Relaxed structures: TaPd5Zn4

In TaPd5Zn4, every Pd atom was replaced by Li, Co or Ag. Each began in the structure of TaPd5Zn4, and the atoms and the lattice relaxed within its symmetry.

TaPd5Zn4 (P4/mmm), relaxed in PBEsol (our DFT code):
{"group": "P4/mmm", "cell": {"a": 2.838, "c": 17.534}, "sites": [["Pd", "1d", 0.5, 0.5, 0.5], ["Pd", "2h", 0.5, 0.5, 0.1113], ["Pd", "2h", 0.5, 0.5, 0.3065], ["Ta", "1a", 0, 0, 0], ["Zn", "2g", 0, 0, 0.2102], ["Zn", "2g", 0, 0, 0.4035]]}

TaPd5Zn4 (P4/mmm), relaxed in r2SCAN-L (VASP):
{"group": "P4/mmm", "cell": {"a": 2.874, "c": 17.765}, "sites": [["Pd", "1d", 0.5, 0.5, 0.5], ["Pd", "2h", 0.5, 0.5, 0.1112], ["Pd", "2h", 0.5, 0.5, 0.3063], ["Ta", "1a", 0, 0, 0], ["Zn", "2g", 0, 0, 0.2099], ["Zn", "2g", 0, 0, 0.4034]]}

TaPd5Zn4 (P4/mmm), relaxed in r2SCAN+rVV10 (our DFT code):
{"group": "P4/mmm", "cell": {"a": 2.848, "c": 17.479}, "sites": [["Pd", "1d", 0.5, 0.5, 0.5], ["Pd", "2h", 0.5, 0.5, 0.1122], ["Pd", "2h", 0.5, 0.5, 0.3066], ["Ta", "1a", 0, 0, 0], ["Zn", "2g", 0, 0, 0.2106], ["Zn", "2g", 0, 0, 0.4036]]}

TaPd5Zn4 (P4/mmm), relaxed in HSE06 (our DFT code):
{"group": "P4/mmm", "cell": {"a": 2.875, "c": 17.573}, "sites": [["Pd", "1d", 0.5, 0.5, 0.5], ["Pd", "2h", 0.5, 0.5, 0.111], ["Pd", "2h", 0.5, 0.5, 0.3055], ["Ta", "1a", 0, 0, 0], ["Zn", "2g", 0, 0, 0.2091], ["Zn", "2g", 0, 0, 0.4029]]}

TaPd5Zn4 (P4/mmm), relaxed in LDA (SIESTA):
{"group": "P4/mmm", "cell": {"a": 2.797, "c": 17.427}, "sites": [["Pd", "1d", 0.5, 0.5, 0.5], ["Pd", "2h", 0.5, 0.5, 0.1116], ["Pd", "2h", 0.5, 0.5, 0.3067], ["Ta", "1a", 0, 0, 0], ["Zn", "2g", 0, 0, 0.2102], ["Zn", "2g", 0, 0, 0.4035]]}

TaLi5Zn4 (P4/mmm), unstable to distortion according to a learned potential, relaxed in PBEsol (our DFT code):
{"group": "P4/mmm", "cell": {"a": 2.632, "c": 21.473}, "sites": [["Li", "1d", 0.5, 0.5, 0.5], ["Li", "2h", 0.5, 0.5, 0.113], ["Li", "2h", 0.5, 0.5, 0.3072], ["Ta", "1a", 0, 0, 0], ["Zn", "2g", 0, 0, 0.2104], ["Zn", "2g", 0, 0, 0.4037]]}

TaLi5Zn4 (P4/mmm), unstable to distortion according to a learned potential, relaxed in r2SCAN+rVV10 (our DFT code):
{"group": "P4/mmm", "cell": {"a": 2.636, "c": 21.622}, "sites": [["Li", "1d", 0.5, 0.5, 0.5], ["Li", "2h", 0.5, 0.5, 0.1137], ["Li", "2h", 0.5, 0.5, 0.3075], ["Ta", "1a", 0, 0, 0], ["Zn", "2g", 0, 0, 0.2108], ["Zn", "2g", 0, 0, 0.4038]]}

TaLi5Zn4 (P4/mmm), unstable to distortion according to a learned potential, relaxed in HSE06 (our DFT code):
{"group": "P4/mmm", "cell": {"a": 2.662, "c": 22.214}, "sites": [["Li", "1d", 0.5, 0.5, 0.5], ["Li", "2h", 0.5, 0.5, 0.1109], ["Li", "2h", 0.5, 0.5, 0.3077], ["Ta", "1a", 0, 0, 0], ["Zn", "2g", 0, 0, 0.21], ["Zn", "2g", 0, 0, 0.4039]]}

TaCo5Zn4 (P4/mmm), spin-polarized, relaxed in PBEsol (our DFT code):
{"group": "P4/mmm", "cell": {"a": 2.949, "c": 13.672}, "sites": [["Co", "1d", 0.5, 0.5, 0.5], ["Co", "2h", 0.5, 0.5, 0.1035], ["Co", "2h", 0.5, 0.5, 0.3037], ["Ta", "1a", 0, 0, 0], ["Zn", "2g", 0, 0, 0.2084], ["Zn", "2g", 0, 0, 0.402]]}

TaCo5Zn4 (P4/mmm), spin-polarized, relaxed in r2SCAN+rVV10 (our DFT code):
{"group": "P4/mmm", "cell": {"a": 3.014, "c": 13.513}, "sites": [["Co", "1d", 0.5, 0.5, 0.5], ["Co", "2h", 0.5, 0.5, 0.1078], ["Co", "2h", 0.5, 0.5, 0.3108], ["Ta", "1a", 0, 0, 0], ["Zn", "2g", 0, 0, 0.2099], ["Zn", "2g", 0, 0, 0.4034]]}

TaAg5Zn4 (P4/mmm), relaxed in PBEsol (our DFT code):
{"group": "P4/mmm", "cell": {"a": 2.861, "c": 18.957}, "sites": [["Ag", "1d", 0.5, 0.5, 0.5], ["Ag", "2h", 0.5, 0.5, 0.1109], ["Ag", "2h", 0.5, 0.5, 0.3053], ["Ta", "1a", 0, 0, 0], ["Zn", "2g", 0, 0, 0.2073], ["Zn", "2g", 0, 0, 0.4027]]}

TaAg5Zn4 (P4/mmm), relaxed in r2SCAN-L (VASP):
{"group": "P4/mmm", "cell": {"a": 2.869, "c": 19.744}, "sites": [["Ag", "1d", 0.5, 0.5, 0.5], ["Ag", "2h", 0.5, 0.5, 0.1099], ["Ag", "2h", 0.5, 0.5, 0.3043], ["Ta", "1a", 0, 0, 0], ["Zn", "2g", 0, 0, 0.206], ["Zn", "2g", 0, 0, 0.4022]]}

TaAg5Zn4 (P4/mmm), relaxed in r2SCAN+rVV10 (our DFT code):
{"group": "P4/mmm", "cell": {"a": 2.864, "c": 19.055}, "sites": [["Ag", "1d", 0.5, 0.5, 0.5], ["Ag", "2h", 0.5, 0.5, 0.1115], ["Ag", "2h", 0.5, 0.5, 0.3054], ["Ta", "1a", 0, 0, 0], ["Zn", "2g", 0, 0, 0.2074], ["Zn", "2g", 0, 0, 0.4028]]}

TaAg5Zn4 (P4/mmm), relaxed in HSE06 (our DFT code):
{"group": "P4/mmm", "cell": {"a": 2.94, "c": 18.828}, "sites": [["Ag", "1d", 0.5, 0.5, 0.5], ["Ag", "2h", 0.5, 0.5, 0.1098], ["Ag", "2h", 0.5, 0.5, 0.3036], ["Ta", "1a", 0, 0, 0], ["Zn", "2g", 0, 0, 0.205], ["Zn", "2g", 0, 0, 0.4014]]}

TaAg5Zn4 (P4/mmm), relaxed in LDA (SIESTA):
{"group": "P4/mmm", "cell": {"a": 2.798, "c": 19.04}, "sites": [["Ag", "1d", 0.5, 0.5, 0.5], ["Ag", "2h", 0.5, 0.5, 0.1115], ["Ag", "2h", 0.5, 0.5, 0.3053], ["Ta", "1a", 0, 0, 0], ["Zn", "2g", 0, 0, 0.2074], ["Zn", "2g", 0, 0, 0.4028]]}

TaCo5Zn4 (P4/mmm), held on the lattice of TaPd5Zn4, spin-polarized, relaxed in r2SCAN (our DFT code):
{"group": "P4/mmm", "cell": {"a": 2.858, "c": 17.566}, "sites": [["Co", "1d", 0.5, 0.5, 0.5], ["Co", "2h", 0.5, 0.5, 0.0956], ["Co", "2h", 0.5, 0.5, 0.2966], ["Ta", "1a", 0, 0, 0], ["Zn", "2g", 0, 0, 0.1939], ["Zn", "2g", 0, 0, 0.3981]]}

TaCo5Zn4 (P4/mmm), held on the lattice of TaPd5Zn4, spin-polarized, relaxed in PBEsol (our DFT code):
{"group": "P4/mmm", "cell": {"a": 2.838, "c": 17.534}, "sites": [["Co", "1d", 0.5, 0.5, 0.5], ["Co", "2h", 0.5, 0.5, 0.098], ["Co", "2h", 0.5, 0.5, 0.2985], ["Ta", "1a", 0, 0, 0], ["Zn", "2g", 0, 0, 0.1972], ["Zn", "2g", 0, 0, 0.3994]]}

TaCo5Zn4 (P4/mmm), held on the lattice of TaPd5Zn4, spin-polarized, relaxed in r2SCAN+rVV10 (our DFT code):
{"group": "P4/mmm", "cell": {"a": 2.848, "c": 17.48}, "sites": [["Co", "1d", 0.5, 0.5, 0.5], ["Co", "2h", 0.5, 0.5, 0.0962], ["Co", "2h", 0.5, 0.5, 0.2967], ["Ta", "1a", 0, 0, 0], ["Zn", "2g", 0, 0, 0.1944], ["Zn", "2g", 0, 0, 0.3982]]}

TaCo5Zn4 (P4/mmm), held on the lattice of TaPd5Zn4, spin-polarized, relaxed in HSE06 (our DFT code) (doubtful):
{"group": "P4/mmm", "cell": {"a": 2.875, "c": 17.572}, "sites": [["Co", "1d", 0.5, 0.5, 0.5], ["Co", "2h", 0.5, 0.5, 0.1009], ["Co", "2h", 0.5, 0.5, 0.2984], ["Ta", "1a", 0, 0, 0], ["Zn", "2g", 0, 0, 0.1957], ["Zn", "2g", 0, 0, 0.3985]]}
